Computed properties of HfTaSe4 (C2/m)

The starting structure is that of HfSe2 (P-3m1), with 1/2 of the Hf replaced by Ta in one ordered arrangement.

Method
PBE+D3(BJ): plane-wave DFT (VASP), gave the structure

Computing times, on virtual CPUs of a shared server
Method | k-points | One run
PBE+D3(BJ) (VASP) | 11×7×11 | 4.2 min on 2 CPUs
One run is the wall time to compute the 6-atom cell from scratch, at fixed geometry with those k-points, plus any analysis of its bands, orbitals and charges, which differs between methods.

The density of states is a broadened average over interpolated bands, and can be 20% or more from the value at the Fermi level itself.

Structure
The crystal is monoclinic (C2/m). Its primitive cell in POSCAR format:
HfTaSe4
1.0
0 3.5606 0
-2.7989 0 5.525
6.8262 -1.7803 0.0113
Se Hf Ta
4 1 1
Direct
0.1335 0.794 0.267
0.3656 0.6933 0.7313
0.6344 0.3067 0.2687
0.8665 0.206 0.733
0 0 0
0.5 0.5 0

Properties
Property | PBE+D3(BJ)
Formation energy (eV/atom) | −1.039
Volume per atom (Å³) | 22.40
Density of states at E_F (states/eV per atom) | 0.35

It has no band gap in PBE+D3(BJ), and the states at the Fermi level are mainly Ta d and Se p.